Relaxed structures: TaWSSe3

In TaWSSe3, every W atom was replaced by Nb, Mo or Sn. Each began in the structure of TaWSSe3, and the atoms and the lattice relaxed within its symmetry.

TaWSSe3 (P3m1), relaxed in rVV10 (our DFT code):
{"group": "P3m1", "cell": {"a": 3.392, "c": 12.895}, "sites": [["S", "1a", 0, 0, 0.122], ["Se", "1a", 0, 0, 0.377], ["Se", "1c", "2/3", "1/3", 0.6229], ["Se", "1c", "2/3", "1/3", 0.8835], ["Ta", "1c", "2/3", "1/3", 0.2413], ["W", "1a", 0, 0, 0.7532]]}

TaWSSe3 (P3m1), relaxed in HSE06+D3(BJ) (our DFT code):
{"group": "P3m1", "cell": {"a": 3.286, "c": 12.295}, "sites": [["S", "1a", 0, 0, 0.1182], ["Se", "1a", 0, 0, 0.3818], ["Se", "1c", "2/3", "1/3", 0.6185], ["Se", "1c", "2/3", "1/3", 0.8866], ["Ta", "1c", "2/3", "1/3", 0.2423], ["W", "1a", 0, 0, 0.7525]]}

TaWSSe3 (P3m1), relaxed in optB88-vdW (CP2K):
{"group": "P3m1", "cell": {"a": 3.376, "c": 13.016}, "sites": [["S", "1a", 0, 0, 0.1233], ["Se", "1a", 0, 0, 0.3742], ["Se", "1c", "2/3", "1/3", 0.6255], ["Se", "1c", "2/3", "1/3", 0.8825], ["Ta", "1c", "2/3", "1/3", 0.2406], ["W", "1a", 0, 0, 0.754]]}

TaNbSSe3 (P3m1), relaxed in r2SCAN+D3(BJ) (our DFT code):
{"group": "P3m1", "cell": {"a": 3.419, "c": 12.776}, "sites": [["Nb", "1a", 0, 0, 0.7533], ["S", "1a", 0, 0, 0.1248], ["Se", "1a", 0, 0, 0.374], ["Se", "1c", "2/3", "1/3", 0.6222], ["Se", "1c", "2/3", "1/3", 0.8844], ["Ta", "1c", "2/3", "1/3", 0.2413]]}

TaNbSSe3 (P3m1), relaxed in rVV10 (our DFT code):
{"group": "P3m1", "cell": {"a": 3.465, "c": 12.874}, "sites": [["Nb", "1a", 0, 0, 0.7534], ["S", "1a", 0, 0, 0.1237], ["Se", "1a", 0, 0, 0.3754], ["Se", "1c", "2/3", "1/3", 0.6206], ["Se", "1c", "2/3", "1/3", 0.886], ["Ta", "1c", "2/3", "1/3", 0.2408]]}

TaNbSSe3 (P3m1), relaxed in HSE06+D3(BJ) (our DFT code):
{"group": "P3m1", "cell": {"a": 3.359, "c": 12.291}, "sites": [["Nb", "1a", 0, 0, 0.7529], ["S", "1a", 0, 0, 0.1199], ["Se", "1a", 0, 0, 0.3798], ["Se", "1c", "2/3", "1/3", 0.6167], ["Se", "1c", "2/3", "1/3", 0.8891], ["Ta", "1c", "2/3", "1/3", 0.2416]]}

TaMoSSe3 (P3m1), relaxed in rVV10 (our DFT code):
{"group": "P3m1", "cell": {"a": 3.395, "c": 12.874}, "sites": [["Mo", "1a", 0, 0, 0.7531], ["S", "1a", 0, 0, 0.122], ["Se", "1a", 0, 0, 0.3772], ["Se", "1c", "2/3", "1/3", 0.6233], ["Se", "1c", "2/3", "1/3", 0.883], ["Ta", "1c", "2/3", "1/3", 0.2413]]}

TaMoSSe3 (P3m1), relaxed in HSE06+D3(BJ) (our DFT code):
{"group": "P3m1", "cell": {"a": 3.284, "c": 12.286}, "sites": [["Mo", "1a", 0, 0, 0.7525], ["S", "1a", 0, 0, 0.118], ["Se", "1a", 0, 0, 0.3821], ["Se", "1c", "2/3", "1/3", 0.6194], ["Se", "1c", "2/3", "1/3", 0.8856], ["Ta", "1c", "2/3", "1/3", 0.2423]]}

TaSnSSe3 (P3m1), relaxed in HSE06+D3(BJ) (our DFT code):
{"group": "P3m1", "cell": {"a": 3.499, "c": 12.156}, "sites": [["S", "1a", 0, 0, 0.1217], ["Se", "1a", 0, 0, 0.377], ["Se", "1c", "2/3", "1/3", 0.6108], ["Se", "1c", "2/3", "1/3", 0.8963], ["Sn", "1a", 0, 0, 0.7536], ["Ta", "1c", "2/3", "1/3", 0.2407]]}

TaSnSSe3 (P3m1), relaxed in optB88-vdW (CP2K):
{"group": "P3m1", "cell": {"a": 3.604, "c": 12.708}, "sites": [["S", "1a", 0, 0, 0.1245], ["Se", "1a", 0, 0, 0.3702], ["Se", "1c", "2/3", "1/3", 0.6137], ["Se", "1c", "2/3", "1/3", 0.8981], ["Sn", "1a", 0, 0, 0.7559], ["Ta", "1c", "2/3", "1/3", 0.2377]]}
